Relaxed structures: Pb3Mn3P2TeO14

In Pb3Mn3P2TeO14, one P atom in 4 was replaced by N, Si or Ge. All runs used one cell of 46 atoms, in which the atoms and the lattice relaxed.

N substituting for P in Pb3Mn3P2TeO14 (P321), 1 in 4, spin-polarized, not the ground state, relaxed in HSE06:
{"group": "P3", "cell": {"a": 8.485, "c": 10.713}, "sites": [["Mn", "3d", 0.0105, 0.7535, 0.7544], ["Mn", "3d", 0.0151, 0.7476, 0.2538], ["N", "1b", "1/3", "2/3", 0.2068], ["O", "1b", "1/3", "2/3", 0.3269], ["O", "1b", "1/3", "2/3", 0.866], ["O", "1c", "2/3", "1/3", 0.1391], ["O", "1c", "2/3", "1/3", 0.6209], ["O", "3d", 0.0821, 0.2115, 0.9032], ["O", "3d", 0.085, 0.2132, 0.401], ["O", "3d", 0.2134, 0.0955, 0.6059], ["O", "3d", 0.2139, 0.0954, 0.1098], ["O", "3d", 0.2179, 0.7241, 0.156], ["O", "3d", 0.2327, 0.7614, 0.6698], ["O", "3d", 0.4771, 0.2791, 0.3358], ["O", "3d", 0.5072, 0.353, 0.8153], ["P", "1b", "1/3", "2/3", 0.7236], ["P", "1c", "2/3", "1/3", 0.2808], ["P", "1c", "2/3", "1/3", 0.7644], ["Pb", "3d", 0.0088, 0.4091, 0.0088], ["Pb", "3d", 0.4047, 0.0139, 0.5067], ["Te", "1a", 0, 0, 0.0078], ["Te", "1a", 0, 0, 0.5022]]}

N substituting for P in Pb3Mn3P2TeO14 (P321), 1 in 4, spin-polarized, not the ground state, relaxed in PBEsol:
{"group": "P3", "cell": {"a": 8.393, "c": 10.645}, "sites": [["Mn", "3d", 0.0085, 0.7547, 0.7545], ["Mn", "3d", 0.014, 0.7489, 0.253], ["N", "1b", "1/3", "2/3", 0.2115], ["O", "1b", "1/3", "2/3", 0.3303], ["O", "1b", "1/3", "2/3", 0.8709], ["O", "1c", "2/3", "1/3", 0.1371], ["O", "1c", "2/3", "1/3", 0.6154], ["O", "3d", 0.0846, 0.2169, 0.9011], ["O", "3d", 0.0877, 0.2189, 0.3987], ["O", "3d", 0.2123, 0.7231, 0.1567], ["O", "3d", 0.2192, 0.0991, 0.6068], ["O", "3d", 0.2194, 0.0978, 0.1111], ["O", "3d", 0.2321, 0.7641, 0.6711], ["O", "3d", 0.4734, 0.2752, 0.3376], ["O", "3d", 0.5103, 0.3638, 0.8123], ["P", "1b", "1/3", "2/3", 0.7261], ["P", "1c", "2/3", "1/3", 0.2807], ["P", "1c", "2/3", "1/3", 0.7614], ["Pb", "3d", 0.0111, 0.4188, 0.0094], ["Pb", "3d", 0.4125, 0.0139, 0.5069], ["Te", "1a", 0, 0, 0.0074], ["Te", "1a", 0, 0, 0.5015]]}

N substituting for P in Pb3Mn3P2TeO14 (P321), 1 in 4, spin-polarized, not the ground state, relaxed in r2SCAN:
{"group": "P3", "cell": {"a": 8.422, "c": 10.713}, "sites": [["Mn", "3d", 0.0093, 0.7557, 0.7547], ["Mn", "3d", 0.0141, 0.7486, 0.2538], ["N", "1b", "1/3", "2/3", 0.209], ["O", "1b", "1/3", "2/3", 0.3284], ["O", "1b", "1/3", "2/3", 0.8698], ["O", "1c", "2/3", "1/3", 0.1392], ["O", "1c", "2/3", "1/3", 0.6158], ["O", "3d", 0.0823, 0.2142, 0.9025], ["O", "3d", 0.0873, 0.2165, 0.4009], ["O", "3d", 0.2161, 0.7262, 0.1562], ["O", "3d", 0.2166, 0.0964, 0.6063], ["O", "3d", 0.217, 0.097, 0.11], ["O", "3d", 0.2348, 0.7652, 0.6728], ["O", "3d", 0.4739, 0.2718, 0.3367], ["O", "3d", 0.5108, 0.3619, 0.8103], ["P", "1b", "1/3", "2/3", 0.7267], ["P", "1c", "2/3", "1/3", 0.2812], ["P", "1c", "2/3", "1/3", 0.76], ["Pb", "3d", 0.0092, 0.4156, 0.0087], ["Pb", "3d", 0.41, 0.0126, 0.5069], ["Te", "1a", 0, 0, 0.0078], ["Te", "1a", 0, 0, 0.5022]]}

Si substituting for P in Pb3Mn3P2TeO14 (P321), 1 in 4, spin-polarized, not the ground state, relaxed in HSE06:
46
Lattice="8.6205 -0.0153 0.0062 -4.3236 7.3624 0.0343 0.0075 0.0541 10.5847" pbc="T T T"
Pb -0.783 7.052 0.135
Pb -1.553 2.911 0.187
Pb 2.614 4.305 0.207
O 7.351 0.739 1.104
O 4.302 5.697 1.051
O 1.454 0.64 1.173
O 4.063 2.69 1.403
O -1.309 5.169 1.843
O 0.287 3.101 1.901
O 1.298 5.532 1.915
Si 0.083 4.63 2.524
Mn -3.135 5.463 2.659
Mn 1.948 7.297 2.655
Mn 0.878 1.498 2.759
P 4.128 2.556 2.919
O 5.159 1.488 3.33
O 2.767 2.136 3.539
O 4.517 3.904 3.584
O -3.201 7.166 3.82
O 0.052 4.662 4.138
O -0.248 1.785 4.247
O 2.775 6.678 4.398
Te 8.542 0.147 5.312
Pb 3.515 0.34 5.315
Pb 2.427 4.574 5.286
Pb -1.551 3.325 5.4
O 1.459 0.82 6.247
O 4.329 5.859 6.253
O 7.454 1.054 6.559
O 4.295 2.122 6.619
O -1.321 5.678 7.107
O 1.168 5.882 7.131
O 0.098 3.646 7.175
P -0.03 5.098 7.717
Mn 1.06 1.949 7.909
Mn 6.457 0.088 8.025
Mn -3.243 5.59 7.968
P 4.303 2.379 8.136
O 5.143 3.619 8.476
O 2.867 2.565 8.651
O 4.942 1.167 8.87
O -0.056 5.124 9.243
O 3.253 6.426 9.395
O -2.727 6.83 9.532
O -0.085 1.627 9.559
Te -4.232 7.365 10.604

Si substituting for P in Pb3Mn3P2TeO14 (P321), 1 in 4, spin-polarized, not the ground state, relaxed in PBEsol:
46
Lattice="8.4707 -0.0164 -0.0112 -4.2495 7.2882 0.0542 -0.014 0.07 10.5158" pbc="T T T"
Pb -1.643 2.955 0.152
Pb 2.517 4.228 0.198
Pb -0.713 6.996 0.163
O 1.48 0.668 1.145
O 7.178 0.764 1.113
O 4.231 5.61 1.078
O 4.141 2.607 1.392
O -1.343 5.101 1.788
O 1.24 5.572 1.847
O 0.352 3.105 1.872
Si 0.067 4.618 2.502
Mn 1.866 7.262 2.649
Mn 0.887 1.5 2.73
Mn -3.085 5.436 2.683
P 4.133 2.541 2.926
O 5.225 1.557 3.446
O 2.767 2.068 3.516
O 4.416 3.932 3.581
O -3.066 7.092 3.815
O 0.026 4.693 4.12
O -0.235 1.801 4.212
O 2.704 6.559 4.304
Te 8.37 0.131 5.257
Pb 3.476 0.276 5.273
Pb 2.321 4.45 5.257
Pb -1.664 3.261 5.358
O 4.213 5.75 6.25
O 1.437 0.81 6.261
O 7.209 1.048 6.474
O 4.224 2.2 6.538
O 0.066 3.567 7.11
O -1.34 5.633 7.071
O 1.158 5.814 7.086
P -0.048 5.019 7.678
Mn 1.027 1.916 7.874
Mn 5.248 5.541 7.929
Mn 6.335 0.09 7.964
P 4.222 2.397 8.07
O 5.114 3.602 8.481
O 2.78 2.627 8.595
O 4.813 1.134 8.785
O -0.062 5.024 9.218
O 3.108 6.306 9.346
O -0.184 1.629 9.433
O -2.694 6.779 9.447
Te -4.204 7.311 10.559

Si substituting for P in Pb3Mn3P2TeO14 (P321), 1 in 4, spin-polarized, not the ground state, relaxed in r2SCAN:
46
Lattice="8.5143 -0.0199 -0.004 -4.2744 7.3212 0.0371 -0.0051 0.0505 10.57" pbc="T T T"
Pb -1.601 2.934 0.158
Pb 2.553 4.25 0.191
Pb -0.72 7.049 0.168
O 4.265 5.642 1.036
O 7.218 0.721 1.073
O 1.463 0.664 1.166
O 4.066 2.642 1.394
O -1.303 5.168 1.823
O 0.272 3.093 1.891
O 1.301 5.505 1.911
Si 0.075 4.615 2.524
Mn -3.1 5.432 2.666
Mn 1.909 7.266 2.654
Mn 0.858 1.495 2.756
P 4.097 2.543 2.92
O 5.176 1.536 3.379
O 2.742 2.082 3.522
O 4.413 3.917 3.576
O -3.159 7.107 3.814
O 0.029 4.66 4.138
O -0.274 1.781 4.248
O 2.684 6.614 4.392
Te 8.417 0.124 5.298
Pb 3.496 0.255 5.301
Pb 2.339 4.482 5.282
Pb -1.65 3.272 5.409
O 1.453 0.81 6.241
O 4.262 5.786 6.246
O 7.327 1.045 6.555
O 4.286 2.103 6.576
O -1.331 5.679 7.12
O 1.158 5.827 7.125
O 0.043 3.606 7.166
P -0.052 5.057 7.72
Mn 1.026 1.924 7.885
Mn 6.37 0.076 8.022
Mn 5.264 5.565 7.981
P 4.264 2.373 8.092
O 5.147 3.587 8.444
O 2.823 2.614 8.58
O 4.854 1.147 8.855
O -0.058 5.072 9.252
O 3.23 6.334 9.335
O -0.125 1.626 9.519
O -2.664 6.819 9.51
Te -4.189 7.326 10.587

Ge substituting for P in Pb3Mn3P2TeO14 (P321), 1 in 4, spin-polarized, not the ground state, relaxed in HSE06:
46
Lattice="8.6658 -0.0013 0.0129 -4.3339 7.3775 0.0429 0.0159 0.0715 10.6131" pbc="T T T"
Pb -1.52 2.91 0.144
Pb 2.649 4.34 0.191
Pb -0.788 7.071 0.155
O 4.327 5.721 1.044
O 7.398 0.756 1.074
O 1.46 0.609 1.18
O 4.049 2.721 1.416
O 0.316 3.046 1.848
O -1.378 5.23 1.807
O 1.388 5.624 1.867
Ge 0.105 4.664 2.566
Mn -3.195 5.473 2.671
Mn 2.018 7.373 2.675
Mn 0.899 1.482 2.761
P 4.129 2.571 2.929
O 5.141 1.477 3.321
O 2.766 2.162 3.557
O 4.545 3.906 3.603
O -3.202 7.178 3.845
O -0.256 1.792 4.238
O 0.093 4.712 4.296
O 2.818 6.709 4.421
Te -0.074 0.179 5.313
Pb 3.524 0.354 5.322
Pb 2.467 4.613 5.352
Pb -1.551 3.316 5.484
O 1.46 0.848 6.254
O 4.37 5.914 6.291
O 7.488 1.081 6.567
O 4.342 2.124 6.614
O 0.101 3.658 7.233
O -1.299 5.705 7.153
O 1.196 5.886 7.189
P -0.016 5.116 7.766
Mn 1.116 1.97 7.933
Mn 6.499 0.098 8.037
Mn -3.237 5.625 7.995
P 4.361 2.402 8.129
O 5.202 3.65 8.438
O 2.926 2.592 8.646
O 5.008 1.205 8.875
O -0.045 5.142 9.292
O 3.323 6.477 9.401
O -0.035 1.648 9.576
O -2.712 6.857 9.562
Te -4.222 7.393 10.624

Ge substituting for P in Pb3Mn3P2TeO14 (P321), 1 in 4, spin-polarized, not the ground state, relaxed in PBEsol:
46
Lattice="8.5109 0.006 0.0018 -4.2502 7.2836 0.0604 0.0023 0.0883 10.5594" pbc="T T T"
Pb -1.591 2.972 0.103
Pb 2.556 4.246 0.191
Pb -0.696 7.003 0.177
O 7.205 0.792 1.061
O 4.246 5.632 1.081
O 1.487 0.629 1.165
O 4.115 2.639 1.421
O -1.413 5.133 1.746
O 0.394 3.042 1.815
O 1.313 5.663 1.798
Mn 6.235 0.029 2.609
Ge 0.088 4.64 2.558
Mn 0.917 1.483 2.741
Mn -3.139 5.441 2.691
P 4.128 2.552 2.951
O 5.175 1.513 3.449
O 2.749 2.129 3.557
O 4.474 3.924 3.62
O -3.042 7.084 3.85
O -0.257 1.796 4.198
O 0.05 4.742 4.294
O 2.77 6.561 4.335
Te 8.422 0.165 5.284
Pb 3.497 0.287 5.299
Pb 2.403 4.464 5.34
Pb -1.66 3.258 5.438
O 1.441 0.847 6.271
O 4.276 5.787 6.298
O 7.242 1.065 6.497
O 4.267 2.228 6.545
O -1.311 5.662 7.13
O 0.063 3.572 7.174
O 1.197 5.802 7.154
P -0.028 5.029 7.735
Mn 1.091 1.94 7.901
Mn 6.377 0.098 7.993
Mn -3.212 5.58 7.989
P 4.28 2.425 8.08
O 5.185 3.624 8.477
O 2.84 2.668 8.607
O 4.862 1.158 8.789
O -0.042 5.031 9.277
O 3.219 6.345 9.349
O -0.102 1.663 9.47
O -2.651 6.787 9.498
Te -4.172 7.326 10.588

Ge substituting for P in Pb3Mn3P2TeO14 (P321), 1 in 4, spin-polarized, not the ground state, relaxed in r2SCAN:
46
Lattice="8.5554 -0.0051 0.0042 -4.282 7.33 0.045 0.0051 0.0678 10.6036" pbc="T T T"
Pb -1.569 2.94 0.117
Pb 2.587 4.277 0.18
Pb -0.717 7.063 0.18
O 7.259 0.738 1.04
O 4.289 5.66 1.024
O 1.471 0.627 1.177
O 4.051 2.674 1.415
O 0.308 3.034 1.836
O -1.374 5.211 1.781
O 1.389 5.593 1.866
Ge 0.095 4.642 2.573
Mn -3.157 5.441 2.672
Mn 1.992 7.334 2.676
Mn 0.882 1.477 2.761
P 4.096 2.557 2.937
O 5.152 1.518 3.378
O 2.735 2.117 3.548
O 4.446 3.918 3.604
O -3.151 7.111 3.842
O -0.286 1.782 4.237
O 0.055 4.713 4.304
O 2.73 6.633 4.419
Te 8.464 0.153 5.316
Pb 3.507 0.261 5.315
Pb 2.398 4.51 5.355
Pb -1.653 3.266 5.487
O 1.454 0.836 6.251
O 4.307 5.831 6.286
O 7.36 1.066 6.57
O 4.33 2.108 6.577
O 0.043 3.616 7.224
O -1.309 5.707 7.164
O 1.187 5.827 7.185
P -0.039 5.072 7.769
Mn 1.079 1.944 7.909
Mn 6.406 0.086 8.04
Mn -3.242 5.615 8.019
P 4.317 2.396 8.091
O 5.205 3.614 8.416
O 2.878 2.646 8.578
O 4.909 1.181 8.865
O -0.052 5.088 9.301
O 3.306 6.385 9.341
O -0.065 1.656 9.546
O -2.642 6.846 9.542
Te -4.173 7.352 10.609
